Relaxed structures: ZnS

In ZnS, one Zn atom in 18 was replaced by Cr, Mo or Pt. All runs used one cell of 36 atoms, in which the atoms and the lattice relaxed.

Cr substituting for Zn in ZnS (P63mc), 1 in 18, spin-polarized, relaxed in r2SCAN:
{"group": "R3m", "cell": {"a": 11.418, "c": 18.824}, "sites": [["Cr", "3a", 0, 0, 0.8915], ["S", "3a", 0, 0, 0.019], ["S", "3a", 0, 0, 0.347], ["S", "3a", 0, 0, 0.6795], ["S", "9b", 0.2213, 0.4426, 0.5116], ["S", "9b", 0.2218, 0.4436, 0.8482], ["S", "9b", 0.2222, 0.4443, 0.1799], ["S", "18c", 0.0009, 0.334, 0.6799], ["Zn", "3a", 0, 0, 0.2225], ["Zn", "3a", 0, 0, 0.5552], ["Zn", "9b", 0.2216, 0.4432, 0.7242], ["Zn", "9b", 0.2218, 0.4437, 0.3875], ["Zn", "9b", 0.2221, 0.4442, 0.0554], ["Zn", "18c", 0.0002, 0.3343, 0.2223]]}

Cr substituting for Zn in ZnS (P63mc), 1 in 18, spin-polarized, relaxed in PBEsol:
{"group": "R3m", "cell": {"a": 11.335, "c": 18.703}, "sites": [["Cr", "3a", 0, 0, 0.8917], ["S", "3a", 0, 0, 0.0176], ["S", "3a", 0, 0, 0.347], ["S", "3a", 0, 0, 0.6795], ["S", "9b", 0.2215, 0.1108, 0.8453], ["S", "9b", 0.2218, 0.4437, 0.848], ["S", "9b", 0.2221, 0.4443, 0.1799], ["S", "18c", 0.0008, 0.334, 0.6799], ["Zn", "3a", 0, 0, 0.2225], ["Zn", "3a", 0, 0, 0.5553], ["Zn", "9b", 0.2217, 0.4434, 0.724], ["Zn", "9b", 0.2219, 0.4439, 0.3878], ["Zn", "9b", 0.2221, 0.4442, 0.0555], ["Zn", "18c", 0.0011, 0.3335, 0.5557]]}

Mo substituting for Zn in ZnS (P63mc), 1 in 18, relaxed in r2SCAN:
{"group": "R3m", "cell": {"a": 11.441, "c": 18.762}, "sites": [["Mo", "3a", 0, 0, 0.8861], ["S", "3a", 0, 0, 0.0136], ["S", "3a", 0, 0, 0.3473], ["S", "3a", 0, 0, 0.6815], ["S", "9b", 0.2209, 0.4419, 0.5132], ["S", "9b", 0.2215, 0.1108, 0.5137], ["S", "9b", 0.2222, 0.4444, 0.8476], ["S", "18c", 0.0003, 0.3328, 0.0137], ["Zn", "3a", 0, 0, 0.2226], ["Zn", "3a", 0, 0, 0.5566], ["Zn", "9b", 0.2212, 0.4424, 0.3883], ["Zn", "9b", 0.2217, 0.1109, 0.0563], ["Zn", "9b", 0.2222, 0.1111, 0.3889], ["Zn", "18c", 0.0013, 0.3334, 0.2225]]}

Mo substituting for Zn in ZnS (P63mc), 1 in 18, relaxed in PBEsol:
{"group": "R3m", "cell": {"a": 11.365, "c": 18.644}, "sites": [["Mo", "3a", 0, 0, 0.8856], ["S", "3a", 0, 0, 0.0121], ["S", "3a", 0, 0, 0.3474], ["S", "3a", 0, 0, 0.6814], ["S", "9b", 0.2216, 0.1108, 0.5138], ["S", "9b", 0.2218, 0.4436, 0.5135], ["S", "9b", 0.222, 0.111, 0.1808], ["S", "18c", 0.0003, 0.3328, 0.0138], ["Zn", "3a", 0, 0, 0.2227], ["Zn", "3a", 0, 0, 0.5566], ["Zn", "9b", 0.2213, 0.1106, 0.0561], ["Zn", "9b", 0.2213, 0.4426, 0.3883], ["Zn", "9b", 0.2222, 0.1111, 0.389], ["Zn", "18c", 0.0001, 0.3345, 0.8892]]}

Mo substituting for Zn in ZnS (P63mc), 1 in 18, relaxed in HSE06:
{"group": "R3m", "cell": {"a": 11.523, "c": 18.86}, "sites": [["Mo", "3a", 0, 0, 0.8866], ["S", "3a", 0, 0, 0.0142], ["S", "3a", 0, 0, 0.3474], ["S", "3a", 0, 0, 0.6814], ["S", "9b", 0.221, 0.442, 0.5133], ["S", "9b", 0.2216, 0.1108, 0.5138], ["S", "9b", 0.2222, 0.4444, 0.8477], ["S", "18c", 0.0002, 0.3329, 0.0138], ["Zn", "3a", 0, 0, 0.2224], ["Zn", "3a", 0, 0, 0.5563], ["Zn", "9b", 0.2214, 0.4427, 0.3883], ["Zn", "9b", 0.2218, 0.1109, 0.0562], ["Zn", "9b", 0.2222, 0.4444, 0.0554], ["Zn", "18c", 0.0012, 0.3335, 0.2223]]}

Mo substituting for Zn in ZnS (P63mc), 1 in 18, relaxed in HISS:
{"group": "R3m", "cell": {"a": 11.456, "c": 18.763}, "sites": [["Mo", "3a", 0, 0, 0.8866], ["S", "3a", 0, 0, 0.0158], ["S", "3a", 0, 0, 0.3473], ["S", "3a", 0, 0, 0.6815], ["S", "9b", 0.2196, 0.4392, 0.5127], ["S", "9b", 0.2216, 0.1108, 0.5138], ["S", "9b", 0.2221, 0.4442, 0.8479], ["S", "18c", 0.0003, 0.3328, 0.0137], ["Zn", "3a", 0, 0, 0.2224], ["Zn", "3a", 0, 0, 0.5563], ["Zn", "9b", 0.2212, 0.4423, 0.388], ["Zn", "9b", 0.2222, 0.4444, 0.7232], ["Zn", "9b", 0.2222, 0.1111, 0.3888], ["Zn", "18c", 0.0016, 0.3336, 0.2223]]}

Pt substituting for Zn in ZnS (P63mc), 1 in 18, spin-polarized, relaxed in r2SCAN:
{"group": "R3m", "cell": {"a": 11.382, "c": 18.902}, "sites": [["Pt", "3a", 0, 0, 0.8997], ["S", "3a", 0, 0, 0.0249], ["S", "3a", 0, 0, 0.3468], ["S", "3a", 0, 0, 0.6773], ["S", "9b", 0.218, 0.109, 0.8434], ["S", "9b", 0.2214, 0.4428, 0.8489], ["S", "9b", 0.2218, 0.4436, 0.1791], ["S", "18c", 0.0014, 0.334, 0.6793], ["Zn", "3a", 0, 0, 0.2227], ["Zn", "3a", 0, 0, 0.5536], ["Zn", "9b", 0.2203, 0.4406, 0.7256], ["Zn", "9b", 0.2215, 0.1107, 0.72], ["Zn", "9b", 0.2218, 0.4436, 0.0549], ["Zn", "18c", 0.0034, 0.3348, 0.5554]]}

Pt substituting for Zn in ZnS (P63mc), 1 in 18, spin-polarized, relaxed in PBEsol:
{"group": "R3m", "cell": {"a": 11.304, "c": 18.78}, "sites": [["Pt", "3a", 0, 0, 0.8991], ["S", "3a", 0, 0, 0.0235], ["S", "3a", 0, 0, 0.3468], ["S", "3a", 0, 0, 0.6775], ["S", "9b", 0.217, 0.1085, 0.8436], ["S", "9b", 0.2214, 0.4428, 0.8488], ["S", "9b", 0.2218, 0.4436, 0.1792], ["S", "18c", 0.0014, 0.334, 0.6793], ["Zn", "3a", 0, 0, 0.2228], ["Zn", "3a", 0, 0, 0.5538], ["Zn", "9b", 0.2206, 0.4412, 0.7255], ["Zn", "9b", 0.2218, 0.1109, 0.7202], ["Zn", "9b", 0.2218, 0.4436, 0.055], ["Zn", "18c", 0.0037, 0.335, 0.5555]]}

Pt substituting for Zn in ZnS (P63mc), 1 in 18, spin-polarized, relaxed in HSE06:
{"group": "R3m", "cell": {"a": 11.465, "c": 19.0}, "sites": [["Pt", "3a", 0, 0, 0.8981], ["S", "3a", 0, 0, 0.0243], ["S", "3a", 0, 0, 0.3469], ["S", "3a", 0, 0, 0.6774], ["S", "9b", 0.2176, 0.1088, 0.8437], ["S", "9b", 0.2214, 0.4429, 0.8489], ["S", "9b", 0.2218, 0.4435, 0.1793], ["S", "18c", 0.0013, 0.3339, 0.6795], ["Zn", "3a", 0, 0, 0.2226], ["Zn", "3a", 0, 0, 0.5535], ["Zn", "9b", 0.2206, 0.4413, 0.7254], ["Zn", "9b", 0.2213, 0.1107, 0.7199], ["Zn", "9b", 0.2218, 0.4437, 0.0549], ["Zn", "18c", 0.003, 0.3348, 0.5554]]}

Pt substituting for Zn in ZnS (P63mc), 1 in 18, spin-polarized, relaxed in HISS:
{"group": "R3m", "cell": {"a": 11.396, "c": 18.89}, "sites": [["Pt", "3a", 0, 0, 0.8977], ["S", "3a", 0, 0, 0.025], ["S", "3a", 0, 0, 0.3469], ["S", "3a", 0, 0, 0.6775], ["S", "9b", 0.2189, 0.1095, 0.8435], ["S", "9b", 0.2214, 0.4428, 0.849], ["S", "9b", 0.2218, 0.4437, 0.1793], ["S", "18c", 0.0013, 0.3339, 0.6795], ["Zn", "3a", 0, 0, 0.2226], ["Zn", "3a", 0, 0, 0.5536], ["Zn", "9b", 0.2205, 0.441, 0.7255], ["Zn", "9b", 0.2215, 0.1107, 0.7198], ["Zn", "9b", 0.2218, 0.4437, 0.0549], ["Zn", "18c", 0.0027, 0.3344, 0.5554]]}
